Crystal record: Ce2Co2PbGeH2 (P4mm)

Ce2Co2PbGeH2 was modelled from CeCoGeH (P4/nmm) by making a 1 + 1 superlattice of Ge and Si (100) planes, then replacing Si by Pb.

Structure relaxed by PBEsol in the program GPAW. Relaxed separately: the machine-learned potential SevenNet-l3i5.

Computing times, on virtual CPUs of a shared Intel Xeon server
Method | k-points | One run
PBEsol (GPAW) | 9×9×5 | 4.7 min on 8 CPUs
SevenNet-l3i5 | n/a | under 1 s on 1 CPU
One run is the wall time to compute the 8-atom cell from scratch, at fixed geometry with those k-points, plus any analysis of its bands, orbitals and charges, which differs between methods.

The density of states is a broadened average over interpolated bands, and can be 20% or more from the value at the Fermi level itself. The spins were started parallel, and another order may lie lower.

data_Ce2Co2PbGeH2
_symmetry_space_group_name_H-M 'P4mm'
_symmetry_Int_Tables_number 99
_cell_length_a 4.094
_cell_length_b 4.094
_cell_length_c 7.332
_cell_angle_alpha 90
_cell_angle_beta 90
_cell_angle_gamma 90
loop_
_atom_site_label
_atom_site_fract_x
_atom_site_fract_y
_atom_site_fract_z
H1 0 0.5 0.4936
Co1 0 0.5 0.0262
Pb1 0 0 0.8091
Ge1 0.5 0.5 0.1862
Ce1 0 0 0.3151
Ce2 0.5 0.5 0.6502

At 0 K, SevenNet-l3i5 finds no imaginary vibration in a supercell of 32 atoms.

Property | Method and value
Formation energy (eV/atom) | PBEsol gives −0.445, SevenNet-l3i5 gives −0.431
Spin moment per atom (μB) | PBEsol gives 0.07
Volume per atom (Å³) | PBEsol gives 15.36, SevenNet-l3i5 gives 16.14
Bulk modulus (GPa) | SevenNet-l3i5 gives 69
Density of states at E_F (states/eV per atom) | PBEsol gives 1.94

It has no band gap in PBEsol, and the states at the Fermi level are mainly Ce f. The hybrid HSE06 in the program VASP has no result, as it failed a test of convergence.